Relaxed structures: Si2CGe

In Si2CGe, every Si atom was replaced by Sn or Pb. Each began in the structure of Si2CGe, and the atoms and the lattice relaxed within its symmetry.

Sn2CGe (P3m1), relaxed in PBE (VASP) (doubtful: the result may have an error that comes from the set-up or the analysis):
{"group": "P3m1", "cell": {"a": 3.974, "c": 13.286}, "sites": [["C", "1a", 0, 0, 0.2681], ["C", "1c", "2/3", "1/3", 0.4831], ["Ge", "1b", "1/3", "2/3", 0.7362], ["Ge", "1c", "2/3", "1/3", 0.021], ["Sn", "1a", 0, 0, 0.4361], ["Sn", "1b", "1/3", "2/3", 0.9351], ["Sn", "1c", "2/3", "1/3", 0.2228], ["Sn", "1c", "2/3", "1/3", 0.6496]]}

Pb2CGe (P3m1), unstable to distortion according to a learned potential, relaxed in PBE (VASP) (doubtful: the result may have an error that comes from the set-up or the analysis):
{"group": "P3m1", "cell": {"a": 4.119, "c": 14.128}, "sites": [["C", "1a", 0, 0, 0.2677], ["C", "1c", "2/3", "1/3", 0.4842], ["Ge", "1b", "1/3", "2/3", 0.7372], ["Ge", "1c", "2/3", "1/3", 0.0238], ["Pb", "1a", 0, 0, 0.4353], ["Pb", "1b", "1/3", "2/3", 0.9341], ["Pb", "1c", "2/3", "1/3", 0.2237], ["Pb", "1c", "2/3", "1/3", 0.6461]]}
